Relaxed structures: Li3Zn2SbO6

Films of Li3Zn2SbO6 with (010) faces were cut to different thicknesses. Each has the bulk's composition, and bare surfaces. Indices refer to the conventional cell of the ordered crystal (C2/m). The in-plane lattice was held at the bulk's, and all atoms relaxed.

The (010) surface of Li3Zn2SbO6 (C2/m), 4.6 Å film, relaxed in PBE (VASP):
12
Lattice="5.261 0.0001 0 -1.8446 4.99 0 0 0 16.0888" pbc="T T F"
Zn 0 0 6.644
O 3.71 1.184 6.634
O -0.293 3.806 6.634
Li 1.708 2.495 6.692
Li 2.631 0 8.044
O 0.828 1.44 8.044
Sb -0.922 2.495 8.044
O 2.588 3.55 8.044
Zn 0 0 9.445
Li 1.708 2.495 9.397
O 3.71 1.184 9.455
O -0.293 3.806 9.455

The (010) surface of Li3Zn2SbO6 (C2/m), 9.2 Å film, relaxed in PBE (VASP):
24
Lattice="5.261 0.0001 0 -1.8446 4.99 0 0 0 20.6675" pbc="T T F"
O 3.661 1.184 6.638
O -0.245 3.806 6.638
Zn 0 0 6.676
Li 1.708 2.495 6.757
Li 2.631 0 7.958
O 0.779 1.386 8.036
Sb -0.922 2.495 7.99
O 2.638 3.604 8.036
O 3.568 1.309 9.476
O -0.152 3.681 9.476
Zn 0 0 9.607
Li 1.708 2.495 9.639
Li 2.631 0 11.029
Zn -0.922 2.495 11.06
O 0.77 1.186 11.192
O 2.646 3.804 11.192
O 3.56 1.109 12.631
O -0.144 3.881 12.631
Sb 0 0 12.677
Li 1.708 2.495 12.71
Li 2.631 0 13.91
O 0.677 1.311 14.03
Zn -0.922 2.495 13.992
O 2.739 3.679 14.03

The (010) surface of Li3Zn2SbO6 (C2/m), 13.7 Å film, relaxed in PBE (VASP):
36
Lattice="5.261 0.0001 0 -1.8446 4.99 0 0 0 25.2462" pbc="T T F"
O 3.662 1.184 6.639
O -0.246 3.806 6.639
Zn 0 0 6.674
Li 1.708 2.495 6.754
Li 2.631 0 7.962
O 0.782 1.388 8.035
Sb -0.922 2.495 7.993
O 2.634 3.603 8.035
O 3.581 1.31 9.479
O -0.165 3.68 9.479
Zn 0 0 9.591
Li 1.708 2.495 9.628
Li 2.631 0 11.068
Zn -0.922 2.495 11.084
O 0.827 1.172 11.187
O 2.59 3.818 11.187
Sb 0 0 12.623
O 3.631 1.182 12.623
Li 1.708 2.495 12.623
O -0.214 3.808 12.623
O 0.827 1.172 14.059
O 2.59 3.818 14.059
Li 2.631 0 14.178
Zn -0.922 2.495 14.162
Li 1.708 2.495 15.618
Zn 0 0 15.656
O 3.581 1.31 15.767
O -0.165 3.68 15.767
O 0.782 1.388 17.211
O 2.634 3.603 17.211
Li 2.631 0 17.284
Sb -0.922 2.495 17.254
Li 1.708 2.495 18.492
Zn 0 0 18.572
O 3.662 1.184 18.607
O -0.246 3.806 18.607
